Sr3AlPO3 (P63/mmc)

Sr3AlPO3 was modelled from Sr3BPO3 (P63/mmc) by replacing B by Al.

Method
We optimised the atoms and lattice with plane-wave r2SCAN in our DFT code, keeping the symmetry. We then ran the hybrid HSE06 (our DFT code) on the result. For comparison we relaxed it with PBEsol (our DFT code).

Computing times, on virtual CPUs of a shared AMD EPYC server
Method | k-points | One run
r2SCAN (our DFT code) | 5×5×2 | 47 s on 1 CPU
PBEsol (our DFT code) | 5×5×2 | 30 s on 1 CPU
r2SCAN+D4 (our DFT code) | 5×5×2 | 22 s on 1 CPU
mTASK (VASP) | 5×5×2 | not given
r2SCANh (our DFT code) | 3×3×1 | 47 s on 1 CPU
HSE06 (our DFT code) | 3×3×1 | 30 s on 1 CPU
One run is the wall time to compute the 16-atom cell from scratch, at fixed geometry with those k-points, plus any analysis of its bands, orbitals and charges, which differs between methods.

A machine-learned potential finds that this structure, once disturbed, distorts and gains at least 9 meV per atom. The formation energy's elemental references include orthorhombic P.

Structure
The crystal is hexagonal (P63/mmc). Its primitive cell in extended XYZ format, in Å:
16
Lattice="5.6838 0 0 -2.8419 4.9223 0 0 0 12.3681" pbc="T T T"
Al 0 3.282 3.092
Al 2.842 1.641 9.276
O 2.842 0.032 3.092
O 0 4.89 9.276
O 1.393 2.477 9.276
O 1.449 2.445 3.092
O 4.235 2.445 3.092
O -1.393 2.477 9.276
P 0 0 0
P 0 0 6.184
Sr 0 0 3.092
Sr 0 0 9.276
Sr 0 3.282 7.448
Sr 2.842 1.641 4.92
Sr 2.842 1.641 1.264
Sr 0 3.282 11.104

Properties
Property | r2SCAN | HSE06 | PBEsol
Band gap (eV) | 1.28 | 1.63 | 0.76
Formation energy (eV/atom) | −2.446 | n/a | −2.237
Volume per atom (Å³) | 21.63 | n/a | 21.13
Mean static permittivity | 32.2 | n/a | n/a
Bulk modulus (GPa) | n/a | n/a | 48
Harmonic-mean electron mass (m_e) | 0.237 | n/a | 0.187

In r2SCAN the gap is nearly direct; the valence edge is mainly P p; the conduction edge is mainly Sr s. mTASK in the program VASP disagrees on the band gap, giving 3.03 eV.

Stability
At 0 K, r2SCAN finds it unstable, with imaginary vibration at the zone centre (down to 135i cm⁻¹).